Relaxed structures: ScCuS2

A uniaxial stress strained ScCuS2 along [0001]. Positive strain is tensile. The atoms and the rest of the lattice relaxed, so that the only stress is the imposed one.

ScCuS2 (P3m1), relaxed in RPBE (GPAW):
{"group": "P3m1", "cell": {"a": 3.796, "c": 6.112}, "sites": [["Cu", "1b", "1/3", "2/3", 0.4031], ["S", "1b", "1/3", "2/3", 0.7817], ["S", "1c", "2/3", "1/3", 0.2567], ["Sc", "1a", 0, 0, 0.0013]]}

ScCuS2 (P3m1), -0.8% uniaxial strain along [0001], relaxed in RPBE (GPAW):
{"group": "P3m1", "cell": {"a": 3.804, "c": 6.063}, "sites": [["Cu", "1b", "1/3", "2/3", 0.4015], ["S", "1b", "1/3", "2/3", 0.782], ["S", "1c", "2/3", "1/3", 0.2577], ["Sc", "1a", 0, 0, 0.0016]]}

ScCuS2 (P3m1), -1.6% uniaxial strain along [0001], relaxed in PBEsol (VASP):
{"group": "P3m1", "cell": {"a": 3.719, "c": 5.822}, "sites": [["Cu", "1b", "1/3", "2/3", 0.3938], ["S", "1b", "1/3", "2/3", 0.7776], ["S", "1c", "2/3", "1/3", 0.2665], ["Sc", "1a", 0, 0, 0.0049]]}

ScCuS2 (P3m1), -1.6% uniaxial strain along [0001], relaxed in RPBE (GPAW):
{"group": "P3m1", "cell": {"a": 3.812, "c": 6.014}, "sites": [["Cu", "1b", "1/3", "2/3", 0.3999], ["S", "1b", "1/3", "2/3", 0.7824], ["S", "1c", "2/3", "1/3", 0.2587], ["Sc", "1a", 0, 0, 0.0019]]}

ScCuS2 (P3m1), -2.4% uniaxial strain along [0001], relaxed in PBEsol (VASP):
{"group": "P3m1", "cell": {"a": 3.728, "c": 5.775}, "sites": [["Cu", "1b", "1/3", "2/3", 0.3923], ["S", "1b", "1/3", "2/3", 0.778], ["S", "1c", "2/3", "1/3", 0.2674], ["Sc", "1a", 0, 0, 0.0051]]}

ScCuS2 (P3m1), -2.4% uniaxial strain along [0001], relaxed in RPBE (GPAW):
{"group": "P3m1", "cell": {"a": 3.82, "c": 5.965}, "sites": [["Cu", "1b", "1/3", "2/3", 0.3982], ["S", "1b", "1/3", "2/3", 0.7828], ["S", "1c", "2/3", "1/3", 0.2597], ["Sc", "1a", 0, 0, 0.0021]]}

ScCuS2 (P3m1), -2.4% uniaxial strain along [0001], other dimensions held, relaxed in PBEsol (VASP):
{"group": "P3m1", "cell": {"a": 3.702, "c": 5.775}, "sites": [["Cu", "1b", "1/3", "2/3", 0.3929], ["S", "1b", "1/3", "2/3", 0.7771], ["S", "1c", "2/3", "1/3", 0.2674], ["Sc", "1a", 0, 0, 0.0054]]}

ScCuS2 (P3m1), -2.4% uniaxial strain along [0001], other dimensions held, relaxed in RPBE (GPAW):
{"group": "P3m1", "cell": {"a": 3.796, "c": 5.965}, "sites": [["Cu", "1b", "1/3", "2/3", 0.3987], ["S", "1b", "1/3", "2/3", 0.7819], ["S", "1c", "2/3", "1/3", 0.2598], ["Sc", "1a", 0, 0, 0.0024]]}
